Relaxed structures: FeSe

Biaxial strain was applied to FeSe in the (001) plane. Positive strain is tensile. The atoms and the rest of the lattice relaxed, so that the only stress is the imposed one.

FeSe (Cmme), spin-polarized, relaxed in rev-vdW-DF2 (VASP):
{"group": "Cmme", "cell": {"a": 5.086, "b": 5.179, "c": 5.569}, "sites": [["Fe", "4a", 0.25, 0, 0], ["Se", "4g", 0, 0.25, 0.7374]]}

FeSe (Cmme), spin-polarized, relaxed in LDA (CP2K):
{"group": "Cmme", "cell": {"a": 5.001, "b": 5.093, "c": 5.543}, "sites": [["Fe", "4a", 0.25, 0, 0], ["Se", "4g", 0, 0.25, 0.7359]]}

FeSe (Cmme), -1.2% biaxial strain in the (001) plane, spin-polarized, relaxed in rev-vdW-DF2 (VASP):
{"group": "Cmme", "cell": {"a": 5.025, "b": 5.117, "c": 5.628}, "sites": [["Fe", "4a", 0.25, 0, 0], ["Se", "4g", 0, 0.25, 0.7358]]}

FeSe (Cmme), -1.2% biaxial strain in the (001) plane, spin-polarized, relaxed in LDA (CP2K):
{"group": "Cmme", "cell": {"a": 4.941, "b": 5.032, "c": 5.591}, "sites": [["Fe", "4a", 0.25, 0, 0], ["Se", "4g", 0, 0.25, 0.7342]]}

FeSe (Cmme), +1.2% biaxial strain in the (001) plane, spin-polarized, relaxed in rev-vdW-DF2 (VASP):
{"group": "Cmme", "cell": {"a": 5.147, "b": 5.242, "c": 5.504}, "sites": [["Fe", "4a", 0.25, 0, 0], ["Se", "4g", 0, 0.25, 0.7385]]}

FeSe (Cmme), +1.2% biaxial strain in the (001) plane, spin-polarized, relaxed in LDA (CP2K):
{"group": "Cmme", "cell": {"a": 5.061, "b": 5.155, "c": 5.485}, "sites": [["Fe", "4a", 0.25, 0, 0], ["Se", "4g", 0, 0.25, 0.7371]]}

FeSe (Cmme), +2.4% biaxial strain in the (001) plane, spin-polarized, relaxed in rev-vdW-DF2 (VASP):
{"group": "Cmme", "cell": {"a": 5.208, "b": 5.304, "c": 5.444}, "sites": [["Fe", "4a", 0.25, 0, 0], ["Se", "4g", 0, 0.25, 0.7393]]}

FeSe (Cmme), +2.4% biaxial strain in the (001) plane, spin-polarized, relaxed in LDA (CP2K):
{"group": "Cmme", "cell": {"a": 5.121, "b": 5.216, "c": 5.43}, "sites": [["Fe", "4a", 0.25, 0, 0], ["Se", "4g", 0, 0.25, 0.738]]}

FeSe (Cmme), +2.4% biaxial strain in the (001) plane, other dimensions held, spin-polarized, relaxed in rev-vdW-DF2 (VASP):
{"group": "Cmme", "cell": {"a": 5.208, "b": 5.304, "c": 5.569}, "sites": [["Fe", "4a", 0.25, 0, 0], ["Se", "4g", 0, 0.25, 0.744]]}

FeSe (Cmme), +2.4% biaxial strain in the (001) plane, other dimensions held, spin-polarized, relaxed in LDA (CP2K):
{"group": "Cmme", "cell": {"a": 5.121, "b": 5.216, "c": 5.542}, "sites": [["Fe", "4a", 0.25, 0, 0], ["Se", "4g", 0, 0.25, 0.7425]]}
